Relaxed structures: AuCoO2

In AuCoO2, every Co atom was replaced by Mn or Fe. Each began in the structure of AuCoO2, and the atoms and the lattice relaxed within its symmetry.

AuCoO2 (R-3m), relaxed in mBEEF (VASP):
{"group": "R-3m", "cell": {"a": 2.881, "c": 18.179}, "sites": [["Au", "3b", 0, 0, 0.5], ["Co", "3a", 0, 0, 0], ["O", "6c", 0, 0, 0.3857]]}

AuCoO2 (R-3m), relaxed in BLYP (SIESTA):
{"group": "R-3m", "cell": {"a": 2.956, "c": 18.85}, "sites": [["Au", "3b", 0, 0, 0.5], ["Co", "3a", 0, 0, 0], ["O", "6c", 0, 0, 0.384]]}

AuMnO2 (R-3m), spin-polarized, unstable to distortion according to a learned potential, relaxed in r2SCAN (VASP) (doubtful):
{"group": "R-3m", "cell": {"a": 3.078, "c": 18.258}, "sites": [["Au", "3b", 0, 0, 0.5], ["Mn", "3a", 0, 0, 0], ["O", "6c", 0, 0, 0.3873]]}

AuMnO2 (R-3m), spin-polarized, unstable to distortion according to a learned potential, relaxed in PBEsol (VASP):
{"group": "R-3m", "cell": {"a": 3.037, "c": 18.247}, "sites": [["Au", "3b", 0, 0, 0.5], ["Mn", "3a", 0, 0, 0], ["O", "6c", 0, 0, 0.3873]]}

AuMnO2 (R-3m), spin-polarized, unstable to distortion according to a learned potential, relaxed in mBEEF (VASP):
{"group": "R-3m", "cell": {"a": 3.091, "c": 18.079}, "sites": [["Au", "3b", 0, 0, 0.5], ["Mn", "3a", 0, 0, 0], ["O", "6c", 0, 0, 0.3875]]}

AuMnO2 (R-3m), spin-polarized, unstable to distortion according to a learned potential, relaxed in BLYP (SIESTA):
{"group": "R-3m", "cell": {"a": 3.148, "c": 18.697}, "sites": [["Au", "3b", 0, 0, 0.5], ["Mn", "3a", 0, 0, 0], ["O", "6c", 0, 0, 0.3858]]}

AuMnO2 (R-3m), held on the lattice of AuCoO2, spin-polarized, relaxed in r2SCAN (VASP) (doubtful):
{"group": "R-3m", "cell": {"a": 2.887, "c": 18.255}, "sites": [["Au", "3b", 0, 0, 0.5], ["Mn", "3a", 0, 0, 0], ["O", "6c", 0, 0, 0.3894]]}

AuMnO2 (R-3m), held on the lattice of AuCoO2, spin-polarized, relaxed in PBEsol (VASP) (doubtful):
{"group": "R-3m", "cell": {"a": 2.862, "c": 18.221}, "sites": [["Au", "3b", 0, 0, 0.5], ["Mn", "3a", 0, 0, 0], ["O", "6c", 0, 0, 0.3872]]}
